Relaxed structures: RbK2Cu3As2

In RbK2Cu3As2, one As atom in 8 was replaced by S, Ge or Bi. All runs used one cell of 32 atoms, in which the atoms and the lattice relaxed.

RbK2Cu3As2 (R-3m), relaxed in r2SCAN+D3(BJ)-ATM:
{"group": "R-3m", "cell": {"a": 5.728, "c": 20.598}, "sites": [["As", "6c", 0, 0, 0.2466], ["Cu", "9d", 0, 0.5, 0.5], ["K", "6c", 0, 0, 0.4106], ["Rb", "3a", 0, 0, 0]]}

S substituting for As in RbK2Cu3As2 (R-3m), 1 in 8, relaxed in r2SCAN:
{"group": "R3m", "cell": {"a": 11.528, "c": 20.62}, "sites": [["As", "3a", 0, 0, 0.2463], ["As", "9b", 0.0016, 0.5008, 0.7528], ["As", "9b", 0.1684, 0.3368, 0.5769], ["Cu", "9b", 0.0831, 0.1662, 0.1664], ["Cu", "9b", 0.1549, 0.0775, 0.8361], ["Cu", "18c", 0.0842, 0.4158, 0.1661], ["K", "3a", 0, 0, 0.4116], ["K", "3a", 0, 0, 0.5894], ["K", "9b", 0.0028, 0.5014, 0.411], ["K", "9b", 0.1673, 0.3346, 0.9234], ["Rb", "3a", 0, 0, 0.0028], ["Rb", "9b", 0.0053, 0.5026, 0.999], ["S", "3a", 0, 0, 0.7564]]}

S substituting for As in RbK2Cu3As2 (R-3m), 1 in 8, relaxed in PBEsol:
{"group": "R3m", "cell": {"a": 11.39, "c": 20.46}, "sites": [["As", "3a", 0, 0, 0.2475], ["As", "9b", 0.0011, 0.5005, 0.7519], ["As", "9b", 0.1681, 0.3361, 0.5789], ["Cu", "9b", 0.0831, 0.1662, 0.1664], ["Cu", "9b", 0.1595, 0.0797, 0.835], ["Cu", "18c", 0.0832, 0.4159, 0.1659], ["K", "3a", 0, 0, 0.4122], ["K", "3a", 0, 0, 0.589], ["K", "9b", 0.0024, 0.5012, 0.4114], ["K", "9b", 0.1674, 0.3348, 0.9228], ["Rb", "3a", 0, 0, 0.0025], ["Rb", "9b", 0.0063, 0.5031, 0.9986], ["S", "3a", 0, 0, 0.7578]]}

S substituting for As in RbK2Cu3As2 (R-3m), 1 in 8, relaxed in r2SCAN+D3(BJ)-ATM:
{"group": "R3m", "cell": {"a": 11.407, "c": 20.51}, "sites": [["As", "3a", 0, 0, 0.2474], ["As", "9b", 0.0014, 0.5007, 0.752], ["As", "9b", 0.1684, 0.3367, 0.5782], ["Cu", "9b", 0.083, 0.1661, 0.1665], ["Cu", "9b", 0.1565, 0.0782, 0.8356], ["Cu", "18c", 0.0837, 0.4158, 0.166], ["K", "3a", 0, 0, 0.4115], ["K", "3a", 0, 0, 0.5902], ["K", "9b", 0.003, 0.5015, 0.4107], ["K", "9b", 0.1674, 0.3348, 0.9235], ["Rb", "3a", 0, 0, 0.0024], ["Rb", "9b", 0.0046, 0.5023, 0.9991], ["S", "3a", 0, 0, 0.7556]]}

Ge substituting for As in RbK2Cu3As2 (R-3m), 1 in 8, spin-polarized, relaxed in r2SCAN:
{"group": "R3m", "cell": {"a": 11.624, "c": 20.704}, "sites": [["As", "3a", 0, 0, 0.2444], ["As", "9b", 0.1668, 0.3336, 0.0874], ["As", "9b", 0.1674, 0.3348, 0.577], ["Cu", "9b", 0.0842, 0.1683, 0.1668], ["Cu", "9b", 0.1502, 0.0751, 0.8382], ["Cu", "18c", 0.0843, 0.416, 0.1667], ["Ge", "3a", 0, 0, 0.7501], ["K", "3a", 0, 0, 0.41], ["K", "3a", 0, 0, 0.586], ["K", "9b", 0.167, 0.334, 0.9225], ["K", "9b", 0.1674, 0.3349, 0.7443], ["Rb", "3a", 0, 0, 0.0018], ["Rb", "9b", 0.1668, 0.3336, 0.333]]}

Ge substituting for As in RbK2Cu3As2 (R-3m), 1 in 8, spin-polarized, relaxed in PBEsol (doubtful):
{"group": "R3m", "cell": {"a": 11.479, "c": 20.539}, "sites": [["As", "3a", 0, 0, 0.2459], ["As", "9b", 0.0003, 0.5001, 0.7528], ["As", "9b", 0.1668, 0.3335, 0.5783], ["Cu", "9b", 0.0838, 0.1675, 0.1666], ["Cu", "9b", 0.1524, 0.0762, 0.8377], ["Cu", "18c", 0.0848, 0.4162, 0.1667], ["Ge", "3a", 0, 0, 0.7493], ["K", "3a", 0, 0, 0.4107], ["K", "3a", 0, 0, 0.5864], ["K", "9b", 0.1669, 0.3338, 0.922], ["K", "9b", 0.1674, 0.3347, 0.745], ["Rb", "3a", 0, 0, 0.0013], ["Rb", "9b", 0.1667, 0.3334, 0.3331]]}

Ge substituting for As in RbK2Cu3As2 (R-3m), 1 in 8, spin-polarized, relaxed in r2SCAN+D3(BJ)-ATM:
{"group": "R3m", "cell": {"a": 11.495, "c": 20.602}, "sites": [["As", "3a", 0, 0, 0.2456], ["As", "9b", 0.1668, 0.3337, 0.0865], ["As", "9b", 0.1671, 0.3342, 0.5785], ["Cu", "9b", 0.084, 0.168, 0.1667], ["Cu", "9b", 0.1518, 0.0759, 0.8379], ["Cu", "18c", 0.0836, 0.4161, 0.1665], ["Ge", "3a", 0, 0, 0.7497], ["K", "3a", 0, 0, 0.4099], ["K", "3a", 0, 0, 0.5862], ["K", "9b", 0.167, 0.334, 0.9228], ["K", "9b", 0.1674, 0.3349, 0.7441], ["Rb", "3a", 0, 0, 0.0015], ["Rb", "9b", 0.1667, 0.3334, 0.3329]]}

Bi substituting for As in RbK2Cu3As2 (R-3m), 1 in 8, relaxed in r2SCAN:
{"group": "R3m", "cell": {"a": 11.708, "c": 20.841}, "sites": [["As", "3a", 0, 0, 0.2438], ["As", "9b", 0.0101, 0.5051, 0.249], ["As", "9b", 0.1677, 0.3353, 0.0896], ["Bi", "3a", 0, 0, 0.7522], ["Cu", "9b", 0.0839, 0.1677, 0.1668], ["Cu", "9b", 0.1913, 0.0957, 0.8336], ["Cu", "18c", 0.0007, 0.2491, 0.5008], ["K", "3a", 0, 0, 0.4099], ["K", "3a", 0, 0, 0.584], ["K", "9b", 0.0014, 0.5007, 0.5881], ["K", "9b", 0.1715, 0.3429, 0.7446], ["Rb", "3a", 0, 0, 0.9951], ["Rb", "9b", 0.0034, 0.5017, 0.9984]]}

Bi substituting for As in RbK2Cu3As2 (R-3m), 1 in 8, relaxed in PBEsol:
{"group": "R3m", "cell": {"a": 11.555, "c": 20.694}, "sites": [["As", "3a", 0, 0, 0.2451], ["As", "9b", 0.0094, 0.5047, 0.2497], ["As", "9b", 0.1675, 0.3351, 0.0884], ["Bi", "3a", 0, 0, 0.7498], ["Cu", "9b", 0.0839, 0.1677, 0.1669], ["Cu", "9b", 0.1886, 0.0943, 0.8338], ["Cu", "18c", 0, 0.2489, 0.501], ["K", "3a", 0, 0, 0.4104], ["K", "3a", 0, 0, 0.583], ["K", "9b", 0.0014, 0.5007, 0.5878], ["K", "9b", 0.1715, 0.343, 0.7451], ["Rb", "3a", 0, 0, 0.9954], ["Rb", "9b", 0.0033, 0.5016, 0.9984]]}

Bi substituting for As in RbK2Cu3As2 (R-3m), 1 in 8, relaxed in r2SCAN+D3(BJ)-ATM:
{"group": "R3m", "cell": {"a": 11.575, "c": 20.733}, "sites": [["As", "3a", 0, 0, 0.2448], ["As", "9b", 0.0086, 0.5043, 0.2497], ["As", "9b", 0.1678, 0.3356, 0.0885], ["Bi", "3a", 0, 0, 0.7498], ["Cu", "9b", 0.0841, 0.1681, 0.1669], ["Cu", "9b", 0.1882, 0.0941, 0.8338], ["Cu", "18c", 0.0008, 0.2495, 0.5008], ["K", "3a", 0, 0, 0.4096], ["K", "3a", 0, 0, 0.5832], ["K", "9b", 0.0014, 0.5007, 0.5886], ["K", "9b", 0.1715, 0.3431, 0.7445], ["Rb", "3a", 0, 0, 0.996], ["Rb", "9b", 0.004, 0.502, 0.9984]]}
